Relaxed structures: TaSiC2

The Si and Ta atoms of TaSiC2 were arranged in different patterns on the sites that they share. All patterns used one cell of 16 atoms with 8 of these sites, and the atoms and the lattice relaxed.

TaSiC2 (P63mc), P3m1 order with 50% unlike pairs, relaxed in PBE (VASP):
{"group": "P6_3mc", "cell": {"a": 3.212, "c": 11.136}, "sites": [["C", "2a", 0, 0, 0.4861], ["C", "2b", "1/3", "2/3", 0.7611], ["Si", "2a", 0, 0, 0.3112], ["Ta", "2b", "1/3", "2/3", 0.5657]]}

TaSiC2 (P3m1), P3m1 order with 38% unlike pairs, relaxed in PBE (VASP):
{"group": "P3m1", "cell": {"a": 3.231, "c": 22.021}, "sites": [["C", "1a", 0, 0, 0.3661], ["C", "1a", 0, 0, 0.8883], ["C", "1b", "1/3", "2/3", 0.1143], ["C", "1b", "1/3", "2/3", 0.6158], ["C", "1c", "2/3", "1/3", 0.0018], ["C", "1c", "2/3", "1/3", 0.2543], ["C", "1c", "2/3", "1/3", 0.5035], ["C", "1c", "2/3", "1/3", 0.7515], ["Si", "1a", 0, 0, 0.2767], ["Si", "1b", "1/3", "2/3", 0.0283], ["Si", "1b", "1/3", "2/3", 0.5283], ["Si", "1c", "2/3", "1/3", 0.9135], ["Ta", "1a", 0, 0, 0.7894], ["Ta", "1c", "2/3", "1/3", 0.1544], ["Ta", "1c", "2/3", "1/3", 0.4047], ["Ta", "1c", "2/3", "1/3", 0.6571]]}

TaSiC2 (P3m1), P3m1 order with 12% unlike pairs, relaxed in PBE (VASP):
{"group": "P3m1", "cell": {"a": 3.231, "c": 21.927}, "sites": [["C", "1a", 0, 0, 0.3743], ["C", "1a", 0, 0, 0.8742], ["C", "1b", "1/3", "2/3", 0.1454], ["C", "1b", "1/3", "2/3", 0.602], ["C", "1c", "2/3", "1/3", 0.0096], ["C", "1c", "2/3", "1/3", 0.2594], ["C", "1c", "2/3", "1/3", 0.4886], ["C", "1c", "2/3", "1/3", 0.7368], ["Si", "1a", 0, 0, 0.2867], ["Si", "1b", "1/3", "2/3", 0.5162], ["Si", "1c", "2/3", "1/3", 0.1718], ["Si", "1c", "2/3", "1/3", 0.4012], ["Ta", "1a", 0, 0, 0.779], ["Ta", "1b", "1/3", "2/3", 0.0466], ["Ta", "1c", "2/3", "1/3", 0.6436], ["Ta", "1c", "2/3", "1/3", 0.9127]]}
